Crystal record: Ti3Ta2NbC6 (P3m1)

The starting structure is that of TaC (Fm-3m), with 1/2 of the Ta replaced by Ti and 1/6 of the Ta replaced by Nb in one ordered arrangement.

PBEsol: plane-wave DFT (VASP), gave the structure
PET-MAD-S 1.6: machine-learned potential, relaxed for itself

Computing times, on virtual CPUs of a shared server
Method | k-points | One run
PBEsol (VASP) | 13×13×2 | 3 min on 2 CPUs
SCAN (VASP) | 13×13×2 | 9.6 min on 2 CPUs
PET-MAD-S 1.6 | n/a | under 1 s on 1 CPU
One run is the wall time to compute the 12-atom cell from scratch, at fixed geometry with those k-points, plus any analysis of its bands, orbitals and charges, which differs between methods.

The density of states is a broadened average over interpolated bands, and can be 20% or more from the value at the Fermi level itself. The formation energy's elemental references include diamond-cubic C. The k-mesh alone can make changes of about 3% in the density of states, so its trend here is hardly resolved.

The crystal is trigonal (P3m1). Its primitive cell in POSCAR format:
Ti3Ta2NbC6
1.0
-1.5484 2.682 0
-1.5484 -2.682 0
0 0 15.1273
C Ti Nb Ta
6 3 1 2
Direct
0.6667 0.3333 0.084
0 0 0.2466
0.3333 0.6667 0.4171
0.6667 0.3333 0.5803
0 0 0.7508
0.3333 0.6667 0.921
0 0 0.0039
0.3333 0.6667 0.1648
0 0 0.4983
0.6667 0.3333 0.3317
0.3333 0.6667 0.6646
0.6667 0.3333 0.8369

At 0 K, PET-MAD-S 1.6 finds no imaginary vibration in a supercell of 48 atoms.

Method | Formation energy (eV/atom) | Volume per atom (Å³) | Bulk modulus (GPa) | Density of states within 0.4 eV of E_F (states/eV per atom)
PBEsol | −0.819 | 10.47 | n/a | 0.29
PET-MAD-S 1.6 | −0.914 | 10.68 | 247 | n/a

It has no band gap in PBEsol, and the states at the Fermi level are mainly Ti d, Ta d and C p.